Crystal record: AuRuC2O6 (R-3)

This crystal was modelled from AuFeC2O6 (R-3; itself made from MnCO3 by substitution) by replacing Fe by Ru.

How was it computed?
We optimised the atoms and lattice with plane-wave LDA in VASP, keeping the symmetry. For comparison we relaxed it with the machine-learned potential MACE-MPA-0.

Computing times, on virtual CPUs of a shared server
Method | k-points | One run
LDA (VASP) | 8×8×8 | 1.7 min on 8 CPUs
MACE-MPA-0 | n/a | under 1 s on 1 CPU
One run is the wall time to compute the 10-atom cell from scratch, at fixed geometry with those k-points, plus any analysis of its bands, orbitals and charges, which differs between methods.

A machine-learned potential finds that this structure, once disturbed, distorts and gains at least 35 meV per atom. The density of states is a broadened average over interpolated bands, and can be 20% or more from the value at the Fermi level itself. LDA often misses the gap of magnetic compounds like this one. The formation energy's elemental references include diamond-cubic C. The spins were started parallel, and another order may lie lower.

Where are the atoms?
The crystal is trigonal, R-3 (No. 148, hexagonal axes), with a = 4.766 Å, c = 15.754 Å. Its sites are C 6c (0, 0, 0.2362); O 18f (0.4102, 0.0508, 0.0961); Ru 3b (0, 0, 1/2); Au 3a (0, 0, 0).

What does the calculation predict?
Method | Formation energy (eV/atom) | Spin moment per atom (μB) | Volume per atom (Å³) | Density of states at E_F (states/eV per atom)
LDA | −1.076 | 0.10 | 10.33 | 0.53
MACE-MPA-0 | n/a | n/a | 11.77 | n/a

It has no band gap in LDA, and the states at the Fermi level are mainly Ru d.

What is known of its stability?
At 0 K, MACE-MPA-0 finds almost no stiffness against one strain.